Relaxed structures: Be2C

In Be2C, every Be atom was replaced by Mg, Zn or Cd. Each began in the structure of Be2C, and the atoms and the lattice relaxed within its symmetry.

Be2C (Fm-3m), relaxed in PBEsol (GPAW):
{"group": "Fm-3m", "cell": {"a": 4.335}, "sites": [["Be", "8c", 0.25, 0.25, 0.25], ["C", "4a", 0, 0, 0]]}

Be2C (Fm-3m), relaxed in AM05 (VASP):
{"group": "Fm-3m", "cell": {"a": 4.315}, "sites": [["Be", "8c", 0.25, 0.25, 0.25], ["C", "4a", 0, 0, 0]]}

Mg2C (Fm-3m), relaxed in AM05 (VASP):
{"group": "Fm-3m", "cell": {"a": 5.428}, "sites": [["C", "4a", 0, 0, 0], ["Mg", "8c", 0.25, 0.25, 0.25]]}

Zn2C (Fm-3m), relaxed in AM05 (VASP):
{"group": "Fm-3m", "cell": {"a": 5.132}, "sites": [["C", "4a", 0, 0, 0], ["Zn", "8c", 0.25, 0.25, 0.25]]}

Cd2C (Fm-3m), unstable to distortion according to a learned potential, relaxed in PBEsol (GPAW):
{"group": "Fm-3m", "cell": {"a": 5.767}, "sites": [["C", "4a", 0, 0, 0], ["Cd", "8c", 0.25, 0.25, 0.25]]}

Cd2C (Fm-3m), unstable to distortion according to a learned potential, relaxed in AM05 (VASP):
{"group": "Fm-3m", "cell": {"a": 5.793}, "sites": [["C", "4a", 0, 0, 0], ["Cd", "8c", 0.25, 0.25, 0.25]]}
